Relaxed structures: Ga8P5As3

In Ga8P5As3, one As atom in 6 (site 3 of 3) was replaced by S, Ge or Sb. All runs used one cell of 32 atoms, in which the atoms and the lattice relaxed.

Ga8P5As3 (P1), relaxed in r2SCAN+D3(BJ)-ATM:
32
Lattice="0.0005 -7.7981 0 8.4829 1.949 -0.003 0.4427 1.9496 10.1179" pbc="T T T"
P 4.022 -5.849 0.91
P 4.022 -1.95 0.91
Ga 5.333 -3.899 1.203
Ga 5.333 0 1.203
P 0.93 -3.9 2.158
P 0.929 -0.001 2.158
Ga 2.242 -5.849 2.458
Ga 2.242 -1.95 2.458
As 6.275 -3.9 3.444
As 6.274 -0.001 3.444
Ga 7.671 -1.95 3.733
Ga 7.671 1.949 3.733
As 3.125 -5.849 4.741
As 3.124 -1.95 4.741
Ga 4.507 -3.899 5.113
Ga 4.507 0 5.113
As 8.456 -1.95 6.033
As 8.456 1.949 6.033
Ga 1.35 -5.848 6.399
Ga 1.35 -1.949 6.399
P 5.323 -3.899 7.322
P 5.323 0 7.323
Ga 6.629 -1.949 7.641
Ga 6.629 1.95 7.641
P 2.222 -1.95 8.576
P 2.222 1.95 8.576
Ga 3.535 -3.899 8.865
Ga 3.535 0 8.865
P 7.581 -1.95 9.799
P 7.581 1.949 9.799
Ga 8.904 -3.899 10.107
Ga 8.904 0 10.107

S substituting for As (site 3 of 3) in Ga8P5As3 (P1), 1 in 6, relaxed in r2SCAN:
32
Lattice="-0.0144 -7.8299 -0.0062 8.499 1.9731 0.003 0.4525 1.9664 10.1962" pbc="T T T"
Ga 8.471 -1.954 0.001
P 4.023 -5.861 0.926
P 4.025 -1.946 0.912
Ga 5.335 -3.9 1.206
Ga 5.344 0.008 1.207
P 0.914 -3.91 2.186
P 0.93 0.005 2.175
Ga 2.219 -5.871 2.439
Ga 2.242 -1.956 2.464
As 6.26 -3.91 3.467
As 6.269 0.034 3.472
Ga 7.653 -1.941 3.773
Ga 7.691 1.979 3.77
S 3.122 -5.866 4.78
As 3.1 -1.946 4.773
Ga 4.515 -3.884 5.166
Ga 4.523 -0.02 5.161
As 8.482 -1.936 6.067
As 8.494 1.984 6.074
Ga 1.345 -5.864 6.465
Ga 1.353 -1.952 6.47
P 5.321 -3.908 7.379
P 5.338 0.027 7.366
Ga 6.643 -1.951 7.686
Ga 6.665 1.98 7.707
P 2.252 1.972 8.641
P 2.228 -1.945 8.651
Ga 3.539 -3.896 8.946
Ga 3.553 0.008 8.934
P 7.59 -1.935 9.869
P 7.61 1.981 9.879
Ga 8.915 -3.887 10.178

S substituting for As (site 3 of 3) in Ga8P5As3 (P1), 1 in 6, relaxed in PBEsol:
32
Lattice="-0.012 -7.8194 -0.0046 8.4787 1.968 -0.0004 0.4473 1.9615 10.1641" pbc="T T T"
Ga 8.449 -1.956 -0.002
P 4.019 -5.855 0.926
P 4.02 -1.945 0.908
Ga 5.324 -3.896 1.198
Ga 5.332 0.006 1.199
P 0.913 -3.907 2.18
P 0.932 0.005 2.163
Ga 2.218 -5.863 2.437
Ga 2.236 -1.955 2.45
As 6.246 -3.91 3.455
As 6.254 0.033 3.458
Ga 7.635 -1.941 3.758
Ga 7.677 1.972 3.751
S 3.115 -5.859 4.762
As 3.087 -1.946 4.756
Ga 4.499 -3.885 5.149
Ga 4.506 -0.017 5.143
As 8.459 -1.937 6.047
As 8.471 1.978 6.052
Ga 1.347 -5.857 6.442
Ga 1.347 -1.95 6.457
P 5.324 0.025 7.345
P 5.303 -3.909 7.361
Ga 6.618 -1.953 7.656
Ga 6.645 1.975 7.683
P 2.222 -1.945 8.63
P 2.246 1.966 8.615
Ga 3.525 -3.894 8.923
Ga 3.541 0.005 8.906
P 7.568 -1.937 9.831
P 7.593 1.974 9.849
Ga 8.891 -3.883 10.139

S substituting for As (site 3 of 3) in Ga8P5As3 (P1), 1 in 6, relaxed in r2SCAN+D3(BJ)-ATM:
32
Lattice="-0.0171 -7.7844 -0.0021 8.465 1.9647 -0.0054 0.4424 1.9498 10.1527" pbc="T T T"
Ga 8.436 -1.943 -0.004
P 4.003 -5.823 0.924
P 4.008 -1.931 0.907
Ga 5.315 -3.874 1.195
Ga 5.324 0.013 1.194
P 0.905 -3.89 2.181
P 0.924 0.003 2.165
Ga 2.206 -5.841 2.434
Ga 2.229 -1.948 2.452
As 6.229 -3.884 3.449
As 6.238 0.039 3.452
Ga 7.662 1.972 3.745
Ga 7.62 -1.925 3.752
S 3.099 -5.837 4.76
As 3.08 -1.939 4.75
Ga 4.49 -3.869 5.142
Ga 4.499 -0.026 5.136
As 8.439 -1.923 6.036
As 8.453 1.975 6.041
Ga 1.337 -5.831 6.438
Ga 1.344 -1.94 6.443
P 5.288 -3.889 7.347
P 5.308 0.024 7.331
Ga 6.605 -1.945 7.648
Ga 6.63 1.964 7.67
P 2.211 -1.934 8.617
P 2.235 1.958 8.603
Ga 3.518 -3.875 8.909
Ga 3.535 0.008 8.893
P 7.549 -1.928 9.821
P 7.571 1.965 9.832
Ga 8.869 -3.87 10.129

Ge substituting for As (site 3 of 3) in Ga8P5As3 (P1), 1 in 6, relaxed in r2SCAN:
32
Lattice="0.001 -7.7679 0.0007 8.5713 1.9409 0.0107 0.4638 1.941 10.1676" pbc="T T T"
P 4.057 -5.827 0.907
P 4.062 -1.943 0.921
Ga 5.386 -3.889 1.217
Ga 5.386 0.004 1.216
P 0.949 -3.886 2.15
P 0.938 0 2.16
Ga 2.28 -5.828 2.489
Ga 2.266 -1.94 2.47
As 6.355 -3.876 3.468
As 6.35 -0.011 3.468
Ga 7.791 -1.942 3.761
Ga 7.768 1.939 3.762
Ge 3.126 -5.827 4.752
As 3.166 -1.943 4.767
Ga 4.594 -3.924 5.153
Ga 4.592 0.039 5.158
As 8.544 -1.948 6.086
As 8.537 1.944 6.084
Ga 1.4 -5.829 6.421
Ga 1.375 -1.94 6.43
P 5.396 -3.876 7.371
P 5.383 -0.01 7.38
Ga 6.718 -1.938 7.706
Ga 6.7 1.936 7.694
P 2.252 -1.944 8.618
P 2.241 1.941 8.627
Ga 3.584 -3.889 8.907
Ga 3.576 0.004 8.918
P 7.678 -1.943 9.869
P 7.665 1.939 9.854
Ga 9.007 -3.892 10.177
Ga 9.009 0.004 10.169

Ge substituting for As (site 3 of 3) in Ga8P5As3 (P1), 1 in 6, relaxed in PBEsol:
32
Lattice="0.0013 -7.7488 0.0007 8.5546 1.9358 0.0107 0.4629 1.9363 10.1483" pbc="T T T"
Ga 8.523 1.929 0.01
P 4.051 -5.813 0.902
P 4.055 -1.938 0.917
Ga 5.376 -3.88 1.213
Ga 5.376 0.003 1.212
P 0.953 -3.877 2.14
P 0.94 0 2.152
Ga 2.278 -5.815 2.477
Ga 2.265 -1.935 2.463
As 6.343 -3.866 3.46
As 6.338 -0.013 3.461
Ga 7.785 -1.937 3.75
Ga 7.759 1.934 3.752
Ge 3.117 -5.813 4.74
As 3.162 -1.938 4.758
Ga 4.587 -3.916 5.145
Ga 4.584 0.04 5.151
As 8.524 -1.944 6.076
As 8.516 1.94 6.074
Ga 1.399 -5.815 6.415
Ga 1.373 -1.935 6.419
P 5.383 -3.866 7.359
P 5.368 -0.011 7.371
Ga 6.701 -1.932 7.696
Ga 6.681 1.931 7.682
P 2.246 -1.939 8.604
P 2.235 1.937 8.615
Ga 3.574 -3.88 8.89
Ga 3.565 0.004 8.904
P 7.65 1.934 9.835
P 7.664 -1.939 9.852
Ga 8.99 0.005 10.149

Ge substituting for As (site 3 of 3) in Ga8P5As3 (P1), 1 in 6, relaxed in r2SCAN+D3(BJ)-ATM:
32
Lattice="0.001 -7.7387 0.0007 8.5413 1.9336 0.0108 0.4624 1.9337 10.1313" pbc="T T T"
P 4.043 -5.805 0.904
P 4.048 -1.936 0.918
Ga 5.368 -3.875 1.213
Ga 5.367 0.004 1.212
P 0.947 -3.871 2.141
P 0.936 0 2.151
Ga 2.273 -5.806 2.478
Ga 2.26 -1.933 2.461
As 6.332 -3.861 3.455
As 6.328 -0.012 3.456
Ga 7.765 -1.935 3.747
Ga 7.742 1.932 3.749
Ge 3.114 -5.805 4.734
As 3.156 -1.936 4.75
Ga 4.578 -3.91 5.134
Ga 4.576 0.039 5.14
As 8.513 -1.941 6.065
As 8.506 1.937 6.063
Ga 1.396 -5.808 6.399
Ga 1.37 -1.933 6.407
P 5.376 -3.862 7.345
P 5.363 -0.01 7.355
Ga 6.694 -1.931 7.68
Ga 6.675 1.929 7.667
P 2.244 -1.936 8.588
P 2.233 1.934 8.598
Ga 3.571 -3.875 8.875
Ga 3.562 0.003 8.887
P 7.652 -1.936 9.835
P 7.639 1.932 9.819
Ga 8.975 -3.878 10.141
Ga 8.978 0.005 10.133

Sb substituting for As (site 3 of 3) in Ga8P5As3 (P1), 1 in 6, relaxed in r2SCAN:
32
Lattice="0.0005 -7.8673 -0.0002 8.5524 1.9663 -0.0035 0.4458 1.967 10.2109" pbc="T T T"
Ga 8.513 1.952 0.006
P 4.065 -5.903 0.878
P 4.057 -1.966 0.913
Ga 5.376 -3.931 1.214
Ga 5.378 -0.003 1.213
P 0.946 -3.917 2.141
P 0.919 -0.018 2.172
Ga 2.222 -5.905 2.357
Ga 2.275 -1.963 2.475
As 6.358 -3.917 3.462
As 6.358 -0.019 3.465
Ga 7.774 -1.97 3.748
Ga 7.732 1.969 3.777
Sb 3.142 -5.9 4.781
As 3.156 -1.967 4.784
Ga 4.622 -3.849 5.172
Ga 4.618 -0.084 5.179
As 8.498 -1.948 6.1
As 8.495 1.948 6.105
Ga 1.26 -5.899 6.547
Ga 1.364 -1.967 6.46
P 5.388 -3.914 7.398
P 5.36 -0.019 7.419
Ga 6.657 1.955 7.711
Ga 6.689 -1.954 7.752
P 2.232 -1.968 8.653
P 2.222 1.969 8.69
Ga 3.566 -3.931 8.921
Ga 3.546 -0.002 8.95
P 7.653 -1.967 9.911
P 7.625 1.966 9.876
Ga 8.964 0.014 10.189

Sb substituting for As (site 3 of 3) in Ga8P5As3 (P1), 1 in 6, relaxed in PBEsol:
32
Lattice="0.0008 -7.852 -0.0004 8.5302 1.9621 -0.0042 0.4437 1.9635 10.1893" pbc="T T T"
Ga 8.489 1.947 0.006
P 4.057 -5.893 0.873
P 4.048 -1.962 0.908
Ga 5.36 -3.924 1.208
Ga 5.364 -0.004 1.208
P 0.949 -3.909 2.132
P 0.92 -0.02 2.165
Ga 2.219 -5.895 2.347
Ga 2.272 -1.959 2.467
As 6.342 -3.91 3.451
As 6.344 -0.019 3.456
Ga 7.76 -1.967 3.736
Ga 7.717 1.965 3.766
Sb 3.132 -5.889 4.769
As 3.146 -1.963 4.773
Ga 4.612 -3.841 5.162
Ga 4.609 -0.084 5.17
As 8.471 -1.943 6.086
As 8.47 1.943 6.093
Ga 1.361 -1.963 6.449
Ga 1.255 -5.887 6.537
P 5.372 -3.906 7.384
P 5.342 -0.019 7.407
Ga 6.668 -1.95 7.739
Ga 6.633 1.951 7.696
P 2.225 -1.965 8.638
P 2.215 1.966 8.675
Ga 3.553 -3.923 8.902
Ga 3.531 -0.001 8.932
P 7.634 -1.963 9.891
P 7.605 1.962 9.853
Ga 8.938 0.014 10.166

Sb substituting for As (site 3 of 3) in Ga8P5As3 (P1), 1 in 6, relaxed in r2SCAN+D3(BJ)-ATM:
32
Lattice="0.0005 -7.8387 -0.0002 8.521 1.9591 -0.0036 0.444 1.9599 10.174" pbc="T T T"
Ga 8.481 1.945 0.006
P 4.051 -5.882 0.874
P 4.043 -1.958 0.91
Ga 5.356 -3.917 1.209
Ga 5.358 -0.003 1.208
P 0.944 -3.902 2.132
P 0.916 -0.019 2.164
Ga 2.214 -5.884 2.346
Ga 2.268 -1.956 2.466
As 6.335 -3.903 3.448
As 6.335 -0.019 3.452
Ga 7.748 -1.963 3.734
Ga 7.705 1.961 3.763
Sb 3.129 -5.879 4.763
As 3.143 -1.96 4.766
Ga 4.606 -3.834 5.152
Ga 4.603 -0.084 5.16
As 8.465 -1.941 6.078
As 8.462 1.94 6.083
Ga 1.359 -1.96 6.436
Ga 1.254 -5.878 6.524
P 5.368 -3.9 7.371
P 5.339 -0.019 7.394
Ga 6.664 -1.947 7.725
Ga 6.63 1.948 7.683
P 2.224 -1.961 8.622
P 2.214 1.962 8.66
Ga 3.552 -3.917 8.889
Ga 3.531 -0.002 8.918
P 7.597 1.959 9.839
P 7.626 -1.96 9.876
Ga 8.931 0.014 10.152
